Crystal record: PdSi3P2 (P1)

The starting structure is a calculated one from the Alexandria database (agm002186847).

Method
Our DFT code relaxed the cell in r2SCAN, with our DFT code's soft PAW datasets, plane waves to 500 eV, Gaussian smearing of 0.1 eV. A copy was also relaxed with the hybrid HSE06 (our DFT code) and PBEsol (our DFT code).

Computing times, on virtual CPUs of a shared AMD EPYC server
Method | k-points | One run
r2SCAN (our DFT code) | 7×6×4 | 2.9 min on 1 CPU
r2SCAN (GPAW) | 7×6×4 | not given
PBEsol (our DFT code) | 7×6×4 | 2 min on 1 CPU
HSE06 (our DFT code) | 7×6×4 | 2 min on 4 CPUs
HISS (our DFT code) | 7×6×4 | 1.9 min on 4 CPUs
One run is the wall time to compute the 12-atom cell from scratch, at fixed geometry with those k-points, plus any analysis of its bands, orbitals and charges, which differs between methods.

The formation energy's elemental references include orthorhombic P.

Structure
data_PdSi3P2
_symmetry_space_group_name_H-M 'P1'
_symmetry_Int_Tables_number 1
_cell_length_a 4.849
_cell_length_b 5.545
_cell_length_c 8.099
_cell_angle_alpha 91.87
_cell_angle_beta 93.23
_cell_angle_gamma 108.1
loop_
_atom_site_label
_atom_site_fract_x
_atom_site_fract_y
_atom_site_fract_z
Si1 0.2052 0.7342 0.8382
Si2 0.3202 0.028 0.2475
Si3 0.4996 0.305 0.6761
Si4 0.7113 0.6142 0.1122
Si5 0.8088 0.2427 0.1971
Si6 0.8127 0.8865 0.5142
P1 0.3406 0.4041 0.9222
P2 0.44 0.675 0.3269
P3 0.6427 0.978 0.7588
P4 0.9404 0.5526 0.605
Pd1 0.0003 0.9983 0.001
Pd2 0.1438 0.277 0.442

Stability
At 0 K, the machine-learned potential PET-MAD-S 1.6 finds no imaginary vibration in a supercell of 48 atoms.

Properties
Property | Method and value
Band gap (eV) | r2SCAN gives 0.10, HSE06 gives 0.34, PBEsol gives 0.00
Formation energy (eV/atom) | r2SCAN gives −0.287, HSE06 gives −0.330, PBEsol gives −0.328
Volume per atom (Å³) | r2SCAN gives 17.19, HSE06 gives 16.97, PBEsol gives 16.89
Harmonic-mean electron mass (m_e) | HSE06 gives 0.190

r2SCAN+D3(BJ)-ATM in our DFT code has no result, as its electronic state failed the program's own checks.